Relaxed structures: TiGe2

The outermost plane of Ti on both faces of a (0001) film of TiGe2 was replaced by V, Hf or Ta. The film has 15 atoms in its cell. They relaxed, at the in-plane lattice that an earlier step gave it.

A (0001) film of TiGe2, about 11 Å thick, relaxed in PBEsol:
15
Lattice="4.8806 0 0 -2.4403 4.2267 0 0 0 22.0172" pbc="T T F"
Ge 1.285 0.692 6.46
Ge 1.155 3.535 6.46
Ti -1.22 2.113 6.569
Ge 0.007 1.395 8.742
Ge 2.434 2.832 8.742
Ti 2.44 0 8.788
Ge 3.662 0.704 11.009
Ti 1.22 2.113 11.009
Ge -1.221 3.523 11.009
Ti -1.22 2.113 13.229
Ge 1.205 0.703 13.276
Ge 1.235 3.523 13.276
Ti 2.44 0 15.448
Ge -0.044 1.459 15.557
Ge 2.484 2.768 15.557

A (0001) film of TiGe2, about 11 Å thick, relaxed in r2SCAN:
15
Lattice="4.8806 0 0 -2.4403 4.2267 0 0 0 22.0172" pbc="T T F"
Ge 1.305 0.684 6.421
Ge 1.135 3.543 6.421
Ti -1.22 2.113 6.545
Ge 0.011 1.386 8.723
Ge 2.43 2.841 8.723
Ti 2.44 0 8.78
Ge 3.665 0.702 11.009
Ti 1.22 2.113 11.009
Ge -1.225 3.525 11.009
Ti -1.22 2.113 13.237
Ge 1.195 0.702 13.294
Ge 1.246 3.525 13.294
Ti 2.44 0 15.473
Ge -0.06 1.472 15.596
Ge 2.5 2.755 15.596

A (0001) film of TiGe2, about 11 Å thick, with V for the outermost Ti, spin-polarized, relaxed in PBEsol:
15
Lattice="4.8806 0 0 -2.4403 4.2267 0 0 0 22.0972" pbc="T T F"
Ge 1.284 0.697 6.484
Ge 1.156 3.529 6.484
V -1.22 2.113 6.734
Ti 2.44 0 8.83
Ge 0.014 1.393 8.779
Ge 2.426 2.834 8.779
Ge 3.661 0.704 11.049
Ti 1.22 2.113 11.049
Ge -1.221 3.523 11.049
Ge 1.199 0.709 13.319
Ti -1.22 2.113 13.267
Ge 1.241 3.518 13.319
V 2.44 0 15.363
Ge -0.038 1.461 15.613
Ge 2.478 2.766 15.613

A (0001) film of TiGe2, about 11 Å thick, with V for the outermost Ti, spin-polarized, relaxed in r2SCAN (doubtful):
15
Lattice="4.8806 0 0 -2.4403 4.2267 0 0 0 22.0972" pbc="T T F"
Ge 1.306 0.688 6.435
Ge 1.134 3.538 6.435
V -1.22 2.113 6.661
Ti 2.44 0 8.82
Ge 0.017 1.379 8.763
Ge 2.423 2.848 8.763
Ge 3.663 0.703 11.049
Ti 1.22 2.113 11.049
Ge -1.223 3.524 11.049
Ge 1.186 0.704 13.334
Ti -1.22 2.113 13.277
Ge 1.255 3.523 13.334
V 2.44 0 15.437
Ge -0.057 1.475 15.662
Ge 2.497 2.752 15.662

A (0001) film of TiGe2, about 11 Å thick, with Hf for the outermost Ti, relaxed in PBEsol:
15
Lattice="4.8806 0 0 -2.4403 4.2267 0 0 0 22.0972" pbc="T T F"
Ge 1.27 0.691 6.49
Hf -1.22 2.113 6.492
Ge 1.17 3.536 6.49
Ti 2.44 0 8.814
Ge 0.013 1.385 8.794
Ge 2.427 2.841 8.794
Ge 3.656 0.707 11.049
Ti 1.22 2.113 11.049
Ge -1.216 3.52 11.049
Ge 1.193 0.704 13.303
Ti -1.22 2.113 13.283
Ge 1.247 3.523 13.303
Hf 2.44 0 15.605
Ge -0.036 1.445 15.607
Ge 2.477 2.781 15.607

A (0001) film of TiGe2, about 11 Å thick, with Hf for the outermost Ti, relaxed in r2SCAN:
15
Lattice="4.8806 0 0 -2.4403 4.2267 0 0 0 22.0972" pbc="T T F"
Ge 1.28 0.686 6.459
Hf -1.22 2.113 6.463
Ge 1.16 3.54 6.459
Ti 2.44 0 8.804
Ge 0.016 1.376 8.777
Ge 2.424 2.85 8.777
Ge 3.661 0.704 11.049
Ti 1.22 2.113 11.049
Ge -1.221 3.523 11.049
Ge 1.184 0.702 13.321
Ti -1.22 2.113 13.293
Ge 1.256 3.525 13.321
Hf 2.44 0 15.634
Ge -0.046 1.452 15.639
Ge 2.486 2.775 15.639

A (0001) film of TiGe2, about 11 Å thick, with Ta for the outermost Ti, relaxed in PBEsol:
15
Lattice="4.8806 0 0 -2.4403 4.2267 0 0 0 22.0972" pbc="T T F"
Ge 1.324 0.696 6.401
Ge 1.116 3.53 6.401
Ta -1.22 2.113 6.672
Ti 2.44 0 8.82
Ge 0.024 1.381 8.797
Ge 2.417 2.846 8.797
Ge 3.648 0.711 11.049
Ti 1.22 2.113 11.049
Ge -1.208 3.515 11.049
Ge 1.184 0.711 13.3
Ti -1.22 2.113 13.277
Ge 1.256 3.516 13.3
Ta 2.44 0 15.425
Ge -0.059 1.495 15.696
Ge 2.499 2.732 15.696

A (0001) film of TiGe2, about 11 Å thick, with Ta for the outermost Ti, relaxed in r2SCAN:
15
Lattice="4.8806 0 0 -2.4403 4.2267 0 0 0 22.0972" pbc="T T F"
Ge 1.362 0.694 6.345
Ge 1.078 3.533 6.345
Ta -1.22 2.113 6.661
Ti 2.44 0 8.811
Ge 0.022 1.374 8.783
Ge 2.418 2.853 8.783
Ge 3.652 0.709 11.049
Ti 1.22 2.113 11.049
Ge -1.212 3.518 11.049
Ge 1.179 0.706 13.315
Ti -1.22 2.113 13.286
Ge 1.262 3.521 13.315
Ta 2.44 0 15.436
Ge -0.08 1.526 15.752
Ge 2.521 2.7 15.752
